Ba2BiNbO6 (P4/mmm)

This crystal was modelled from Sr2BiNbO6 (P4/mmm; itself made from SrTiO3 by substitution) by replacing Sr by Ba.

Method
The geometry is from PBEsol (VASP, 520 eV cutoff) under symmetry constraints. Values from the machine-learned potential MACE-MPA-0 follow a separate relaxation.

Computing times, on virtual CPUs of a shared server
Method | k-points | One run
PBEsol (VASP) | 7×7×4 | 3.5 min on 1 CPU
MACE-MPA-0 | n/a | under 1 s on 1 CPU
One run is the wall time to compute the 10-atom cell from scratch, at fixed geometry with those k-points, plus any analysis of its bands, orbitals and charges, which differs between methods.

A machine-learned potential finds that this structure, once disturbed, distorts and gains at least 78 meV per atom. The density of states is a broadened average over interpolated bands, and can be 20% or more from the value at the Fermi level itself.

Properties
Method | Formation energy (eV/atom) | Volume per atom (Å³) | Bulk modulus (GPa) | Density of states at E_F (states/eV per atom)
PBEsol | −2.434 | 15.65 | n/a | 0.13
MACE-MPA-0 | −2.474 | 16.38 | 106 | n/a

It has no band gap in PBEsol, and the states at the Fermi level are mainly O p and Nb d.

Stability
At 0 K, MACE-MPA-0 finds it unstable, with imaginary vibration at the zone centre (down to 256i cm⁻¹).

Structure
{"space_group": "P4/mmm (No. 123)", "abc_angstrom": [4.279, 4.279, 8.547], "angles": [90, 90, 90], "sites": [["O", "2f", 0, 0.5, 0], ["O", "2h", 0.5, 0.5, 0.2241], ["O", "2e", 0, 0.5, 0.5], ["Ba", "2g", 0, 0, 0.2475], ["Nb", "1c", 0.5, 0.5, 0], ["Bi", "1d", 0.5, 0.5, 0.5]]}